Tetragonal Ti2PtCu from first principles

Ti2PtCu was built from Ti2AuCu (P4mm; itself made from TiCu by substitution) by replacing Au by Pt.

Quantum ESPRESSO relaxed the cell in PBEsol, with GBRV 1.5 ultrasoft PBEsol pseudopotentials, cutoffs of 50 Ry for the orbitals and 400 Ry for the density, and Gaussian smearing of 0.1 eV. A copy was also relaxed with the machine-learned potential MACE-MPA-0 and LDA (VASP).

Computing times, on virtual CPUs of a shared server
Method | k-points | One run
PBEsol (Quantum ESPRESSO) | 12×12×7 | 1.9 min on 4 CPUs
LDA (VASP) | 12×12×7 | not given
SCAN (GPAW) | 12×12×7 | not given
MACE-MPA-0 | n/a | under 1 s on 1 CPU
One run is the wall time to compute the 4-atom cell from scratch, at fixed geometry with those k-points, plus any analysis of its bands, orbitals and charges, which differs between methods.

The density of states is a broadened average over interpolated bands, and can be 20% or more from the value at the Fermi level itself. The Fermi velocity is from interpolated bands, which at times puts it 10 to 20% too low.

The crystal is tetragonal (P4mm). Its primitive cell in POSCAR format:
Ti2PtCu
1.0
3.1648 0 0
0 3.1648 0
0 0 5.8475
Ti Cu Pt
2 1 1
Direct
0 0 0.3518
0.5 0.5 0.642
0.5 0.5 0.1285
0 0 0.8777

Property | PBEsol | MACE-MPA-0 | LDA
Formation energy (eV/atom) | −0.498 | −0.502 | −0.500
Volume per atom (Å³) | 14.64 | 15.10 | 14.26
Bulk modulus (GPa) | n/a | 152 | n/a
Density of states at E_F (states/eV per atom) | 0.65 | n/a | 0.63
Mean Fermi velocity (10⁵ m/s) | 3.4 | n/a | 3.5

It has no band gap in PBEsol. The force field EAM has no result, as it relaxes the crystal to another structure.

At 0 K, MACE-MPA-0 finds no imaginary vibration in a supercell of 16 atoms.